InBSb2 (Pmma)

InBSb2 was derived from AlBN2 (Pmma; itself made from BN by substitution) by replacing N by Sb, then replacing Al by In.

Method
The geometry is from rev-vdW-DF2 (VASP, 520 eV cutoff) under symmetry constraints.

Computing times, on virtual CPUs of a shared server
Method | k-points | One run
rev-vdW-DF2 (VASP) | 6×10×5 | 2 min on 4 CPUs
r2SCAN+rVV10 (VASP) | 6×10×5 | 12 min on 2 CPUs
HSE06 (VASP) | 3×5×3 | 8.7 min on 8 CPUs
One run is the wall time to compute the 8-atom cell from scratch, at fixed geometry with those k-points, plus any analysis of its bands, orbitals and charges, which differs between methods.

An atom moved by 1.3 Å as the cell relaxed, so its bonds may not be those that it was built with. The cell's proportions changed by 59% as it relaxed. A machine-learned potential finds that this structure, once disturbed, distorts and gains at least 134 meV per atom. The density of states is a broadened average over interpolated bands, and can be 20% or more from the value at the Fermi level itself.

Structure
data_InBSb2
_symmetry_space_group_name_H-M 'Pmma'
_symmetry_Int_Tables_number 51
_cell_length_a 6.002
_cell_length_b 3.578
_cell_length_c 9.88
_cell_angle_alpha 90
_cell_angle_beta 90
_cell_angle_gamma 90
loop_
_atom_site_label
_atom_site_fract_x
_atom_site_fract_y
_atom_site_fract_z
B1 0.75 0 0.1421
Sb1 0.75 0.5 0.0084
Sb2 0.25 0 0.6382
In1 0.25 0.5 0.3252

Properties
Property | rev-vdW-DF2
Formation energy (eV/atom) | 0.484
Volume per atom (Å³) | 26.52
Density of states at E_F (states/eV per atom) | 0.32

It has no band gap in rev-vdW-DF2.

Stability
At 0 K, local-orbital LDA in the program CP2K finds a vibration that is very soft or unstable. In rev-vdW-DF2 it is unstable against its elements.